Relaxed structures: RbNaMgCdBi2

In RbNaMgCdBi2, every Rb atom was replaced by K or Cs. Each began in the structure of RbNaMgCdBi2, and the atoms and the lattice relaxed within its symmetry.

RbNaMgCdBi2 (Pmm2), relaxed in LDA (CP2K):
{"group": "Pmm2", "cell": {"a": 4.677, "b": 4.715, "c": 8.544}, "sites": [["Bi", "1a", 0, 0, 0.5874], ["Bi", "1d", 0.5, 0.5, 0.1605], ["Cd", "1b", 0, 0.5, 0.3705], ["Mg", "1c", 0.5, 0, 0.3657], ["Na", "1d", 0.5, 0.5, 0.6577], ["Rb", "1a", 0, 0, 0.0051]]}

KNaMgCdBi2 (Pmm2), relaxed in PBEsol (our DFT code):
{"group": "Pmm2", "cell": {"a": 4.744, "b": 4.746, "c": 8.229}, "sites": [["Bi", "1a", 0, 0, 0.5856], ["Bi", "1d", 0.5, 0.5, 0.1404], ["Cd", "1b", 0, 0.5, 0.361], ["K", "1a", 0, 0, 0.0089], ["Mg", "1c", 0.5, 0, 0.3614], ["Na", "1d", 0.5, 0.5, 0.6894]]}

KNaMgCdBi2 (Pmm2), relaxed in r2SCAN (our DFT code):
{"group": "Pmm2", "cell": {"a": 4.791, "b": 4.791, "c": 8.269}, "sites": [["Bi", "1a", 0, 0, 0.4161], ["Bi", "1d", 0.5, 0.5, 0.8577], ["Cd", "1c", 0.5, 0, 0.6391], ["K", "1a", 0, 0, 0.9917], ["Mg", "1b", 0, 0.5, 0.6385], ["Na", "1d", 0.5, 0.5, 0.31]]}

KNaMgCdBi2 (Pmm2), relaxed in LDA (CP2K):
{"group": "Pmm2", "cell": {"a": 4.679, "b": 4.694, "c": 8.042}, "sites": [["Bi", "1a", 0, 0, 0.5901], ["Bi", "1d", 0.5, 0.5, 0.1357], ["Cd", "1b", 0, 0.5, 0.3622], ["K", "1a", 0, 0, 0.0116], ["Mg", "1c", 0.5, 0, 0.3607], ["Na", "1d", 0.5, 0.5, 0.6865]]}

CsNaMgCdBi2 (Pmm2), relaxed in PBEsol (our DFT code):
{"group": "Pmm2", "cell": {"a": 4.747, "b": 4.775, "c": 9.294}, "sites": [["Bi", "1a", 0, 0, 0.5798], ["Bi", "1d", 0.5, 0.5, 0.1853], ["Cd", "1b", 0, 0.5, 0.3751], ["Cs", "1a", 0, 0, 0.0014], ["Mg", "1c", 0.5, 0, 0.3726], ["Na", "1d", 0.5, 0.5, 0.6325]]}

CsNaMgCdBi2 (Pmm2), relaxed in r2SCAN (our DFT code):
{"group": "Pmm2", "cell": {"a": 4.794, "b": 4.819, "c": 9.487}, "sites": [["Bi", "1a", 0, 0, 0.5777], ["Bi", "1d", 0.5, 0.5, 0.1923], ["Cd", "1b", 0, 0.5, 0.3766], ["Cs", "1a", 0, 0, 0], ["Mg", "1c", 0.5, 0, 0.374], ["Na", "1d", 0.5, 0.5, 0.6262]]}

CsNaMgCdBi2 (Pmm2), relaxed in LDA (CP2K):
{"group": "Pmm2", "cell": {"a": 4.683, "b": 4.735, "c": 9.136}, "sites": [["Bi", "1a", 0, 0, 0.5829], ["Bi", "1d", 0.5, 0.5, 0.184], ["Cd", "1b", 0, 0.5, 0.3779], ["Cs", "1a", 0, 0, 0.0011], ["Mg", "1c", 0.5, 0, 0.3713], ["Na", "1d", 0.5, 0.5, 0.6295]]}
